Relaxed structures: Ga7NP6

In Ga7NP6, every Ga atom was replaced by B, Al or In. Each began in the structure of Ga7NP6, and the atoms and the lattice relaxed within its symmetry.

Ga7NP6 (I-4m2), relaxed in HSE06 (our DFT code):
{"group": "I-4m2", "cell": {"a": 3.777, "c": 37.049}, "sites": [["Ga", "2b", 0, 0, 0.5], ["Ga", "4e", 0, 0, 0.0752], ["Ga", "4e", 0, 0, 0.2248], ["Ga", "4e", 0, 0, 0.3497], ["N", "2d", 0, 0.5, 0.75], ["P", "4f", 0, 0.5, 0.0376], ["P", "4f", 0, 0.5, 0.1876], ["P", "4f", 0, 0.5, 0.6127]]}

Ga7NP6 (I-4m2), relaxed in r2SCAN+rVV10 (our DFT code):
{"group": "I-4m2", "cell": {"a": 3.761, "c": 36.832}, "sites": [["Ga", "2b", 0, 0, 0.5], ["Ga", "4e", 0, 0, 0.0751], ["Ga", "4e", 0, 0, 0.2247], ["Ga", "4e", 0, 0, 0.3497], ["N", "2d", 0, 0.5, 0.75], ["P", "4f", 0, 0.5, 0.0376], ["P", "4f", 0, 0.5, 0.1875], ["P", "4f", 0, 0.5, 0.6127]]}

Ga7NP6 (I-4m2), relaxed in LDA (CP2K):
{"group": "I-4m2", "cell": {"a": 3.74, "c": 36.636}, "sites": [["Ga", "2b", 0, 0, 0.5], ["Ga", "4e", 0, 0, 0.0751], ["Ga", "4e", 0, 0, 0.2246], ["Ga", "4e", 0, 0, 0.3498], ["N", "2d", 0, 0.5, 0.75], ["P", "4f", 0, 0.5, 0.0375], ["P", "4f", 0, 0.5, 0.1873], ["P", "4f", 0, 0.5, 0.6126]]}

B7NP6 (I-4m2), unstable to distortion according to a learned potential, relaxed in r2SCAN+rVV10 (our DFT code):
{"group": "I-4m2", "cell": {"a": 3.129, "c": 30.825}, "sites": [["B", "2b", 0, 0, 0.5], ["B", "4e", 0, 0, 0.0742], ["B", "4e", 0, 0, 0.2224], ["B", "4e", 0, 0, 0.3516], ["N", "2d", 0, 0.5, 0.75], ["P", "4f", 0, 0.5, 0.0371], ["P", "4f", 0, 0.5, 0.1853], ["P", "4f", 0, 0.5, 0.6113]]}

B7NP6 (I-4m2), unstable to distortion according to a learned potential, relaxed in LDA (CP2K):
{"group": "I-4m2", "cell": {"a": 3.098, "c": 30.574}, "sites": [["B", "2b", 0, 0, 0.5], ["B", "4e", 0, 0, 0.0742], ["B", "4e", 0, 0, 0.2227], ["B", "4e", 0, 0, 0.3516], ["N", "2d", 0, 0.5, 0.75], ["P", "4f", 0, 0.5, 0.0371], ["P", "4f", 0, 0.5, 0.1853], ["P", "4f", 0, 0.5, 0.6113]]}

Al7NP6 (I-4m2), relaxed in r2SCAN+rVV10 (our DFT code):
{"group": "I-4m2", "cell": {"a": 3.77, "c": 36.655}, "sites": [["Al", "2b", 0, 0, 0.5], ["Al", "4e", 0, 0, 0.0764], ["Al", "4e", 0, 0, 0.2285], ["Al", "4e", 0, 0, 0.3471], ["N", "2d", 0, 0.5, 0.75], ["P", "4f", 0, 0.5, 0.0382], ["P", "4f", 0, 0.5, 0.1907], ["P", "4f", 0, 0.5, 0.6146]]}

Al7NP6 (I-4m2), relaxed in LDA (CP2K):
{"group": "I-4m2", "cell": {"a": 3.744, "c": 36.354}, "sites": [["Al", "2b", 0, 0, 0.5], ["Al", "4e", 0, 0, 0.0764], ["Al", "4e", 0, 0, 0.2286], ["Al", "4e", 0, 0, 0.3471], ["N", "2d", 0, 0.5, 0.75], ["P", "4f", 0, 0.5, 0.0382], ["P", "4f", 0, 0.5, 0.1907], ["P", "4f", 0, 0.5, 0.6146]]}

In7NP6 (I-4m2), relaxed in r2SCAN+rVV10 (our DFT code):
{"group": "I-4m2", "cell": {"a": 4.086, "c": 39.869}, "sites": [["In", "2b", 0, 0, 0.5], ["In", "4e", 0, 0, 0.0753], ["In", "4e", 0, 0, 0.2251], ["In", "4e", 0, 0, 0.3495], ["N", "2d", 0, 0.5, 0.75], ["P", "4f", 0, 0.5, 0.0376], ["P", "4f", 0, 0.5, 0.1878], ["P", "4f", 0, 0.5, 0.6129]]}

In7NP6 (I-4m2), relaxed in LDA (CP2K):
{"group": "I-4m2", "cell": {"a": 4.055, "c": 39.63}, "sites": [["In", "2b", 0, 0, 0.5], ["In", "4e", 0, 0, 0.0751], ["In", "4e", 0, 0, 0.2247], ["In", "4e", 0, 0, 0.3498], ["N", "2d", 0, 0.5, 0.75], ["P", "4f", 0, 0.5, 0.0375], ["P", "4f", 0, 0.5, 0.1874], ["P", "4f", 0, 0.5, 0.6126]]}

Al7NP6 (I-4m2), held on the lattice of Ga7NP6, relaxed in HSE06 (our DFT code):
{"group": "I-4m2", "cell": {"a": 3.777, "c": 37.049}, "sites": [["Al", "2b", 0, 0, 0.5], ["Al", "4e", 0, 0, 0.0764], ["Al", "4e", 0, 0, 0.2283], ["Al", "4e", 0, 0, 0.3472], ["N", "2d", 0, 0.5, 0.75], ["P", "4f", 0, 0.5, 0.0382], ["P", "4f", 0, 0.5, 0.1906], ["P", "4f", 0, 0.5, 0.6146]]}

Al7NP6 (I-4m2), held on the lattice of Ga7NP6, relaxed in PBEsol (our DFT code):
{"group": "I-4m2", "cell": {"a": 3.764, "c": 36.854}, "sites": [["Al", "2b", 0, 0, 0.5], ["Al", "4e", 0, 0, 0.0765], ["Al", "4e", 0, 0, 0.2289], ["Al", "4e", 0, 0, 0.3469], ["N", "2d", 0, 0.5, 0.75], ["P", "4f", 0, 0.5, 0.0383], ["P", "4f", 0, 0.5, 0.191], ["P", "4f", 0, 0.5, 0.6148]]}

Al7NP6 (I-4m2), held on the lattice of Ga7NP6, relaxed in r2SCAN (our DFT code):
{"group": "I-4m2", "cell": {"a": 3.771, "c": 36.949}, "sites": [["Al", "2b", 0, 0, 0.5], ["Al", "4e", 0, 0, 0.0763], ["Al", "4e", 0, 0, 0.2281], ["Al", "4e", 0, 0, 0.3474], ["N", "2d", 0, 0.5, 0.75], ["P", "4f", 0, 0.5, 0.0381], ["P", "4f", 0, 0.5, 0.1904], ["P", "4f", 0, 0.5, 0.6144]]}

Al7NP6 (I-4m2), held on the lattice of Ga7NP6, relaxed in r2SCAN+rVV10 (our DFT code):
{"group": "I-4m2", "cell": {"a": 3.761, "c": 36.833}, "sites": [["Al", "2b", 0, 0, 0.5], ["Al", "4e", 0, 0, 0.0764], ["Al", "4e", 0, 0, 0.2283], ["Al", "4e", 0, 0, 0.3473], ["N", "2d", 0, 0.5, 0.75], ["P", "4f", 0, 0.5, 0.0382], ["P", "4f", 0, 0.5, 0.1905], ["P", "4f", 0, 0.5, 0.6145]]}

Al7NP6 (I-4m2), held on the lattice of Ga7NP6, relaxed in LDA (CP2K):
{"group": "I-4m2", "cell": {"a": 3.74, "c": 36.636}, "sites": [["Al", "2b", 0, 0, 0.5], ["Al", "4e", 0, 0, 0.0763], ["Al", "4e", 0, 0, 0.2283], ["Al", "4e", 0, 0, 0.3473], ["N", "2d", 0, 0.5, 0.75], ["P", "4f", 0, 0.5, 0.0382], ["P", "4f", 0, 0.5, 0.1905], ["P", "4f", 0, 0.5, 0.6145]]}
